Crystal record: Ir8PdPt (P4/m)

Ir8PdPt was built from Ir4Pt (I4/m) by replacing 50% of the Pt by Pd in an ordered pattern.

Structure relaxed by r2SCAN in our DFT code. Relaxed separately: the hybrid HSE06 (our DFT code), PBEsol (our DFT code) and the machine-learned potential PET-OMat-S.

Computing times, on virtual CPUs of a shared AMD EPYC server
Method | k-points | One run
r2SCAN (our DFT code) | 8×5×5 | 67 s on 1 CPU
PBEsol (our DFT code) | 8×5×5 | 58 s on 1 CPU
MS-PBEl (VASP) | 8×5×5 | not given
r2SCAN+SOC (our DFT code) | 8×5×5 | 71 s on 2 CPUs
HSE06 (our DFT code) | 8×5×5 | 85 s on 6 CPUs
PET-OMat-S | n/a | under 1 s on 1 CPU
PBEsol+DMFT (w2dynamics) | 10×6×6 | not given
One run is the wall time to compute the 10-atom cell from scratch, at fixed geometry with those k-points, plus any analysis of its bands, orbitals and charges, which differs between methods. DMFT's k-points and times are for primitive cells, which can have fewer atoms, and one run covers its bands and all the iterations of its loop.

HSE06 tends to make a metal's bands too wide and its moments too large, so a GGA is often nearer to measurement. The density of states is a broadened average over interpolated bands, and can be 20% or more from the value at the Fermi level itself.

{"space_group": "P4/m (No. 83)", "abc_angstrom": [6.1, 6.1, 3.858], "angles": [90, 90, 90], "sites": [["Ir", "4j", 0.4029, 0.1964, 0], ["Ir", "4k", 0.0988, 0.3031, 0.5], ["Pd", "1a", 0, 0, 0], ["Pt", "1d", 0.5, 0.5, 0.5]]}

Property | r2SCAN | HSE06 | PBEsol | PET-OMat-S
Formation energy (eV/atom) | 0.076 | 0.082 | 0.068 | 0.059
Volume per atom (Å³) | 14.35 | 14.15 | 14.18 | 14.67
Bulk modulus (GPa) | n/a | n/a | 356 | 303
Density of states within 0.4 eV of E_F (states/eV per atom) | 1.03 | 0.81 | 1.06 | n/a
Shear modulus (GPa) | n/a | n/a | 199 | 163
Debye temperature from elasticity (K) | n/a | n/a | 416 | 379

It has no band gap in r2SCAN, and the states at the Fermi level are mainly Ir d. It has none in HSE06 either. Dynamical mean-field theory (PBEsol+DMFT in w2dynamics; U = 5.1 eV and J = 0.7 eV on Pd d) describes the paramagnet at 600 K. Such results depend on U and J. The paramagnet is a Fermi liquid. It has a mass enhancement of 1.0 and no large unscreened d moment.

At 0 K, r2SCAN finds no imaginary vibration at the zone centre. In r2SCAN it is unstable against its elements.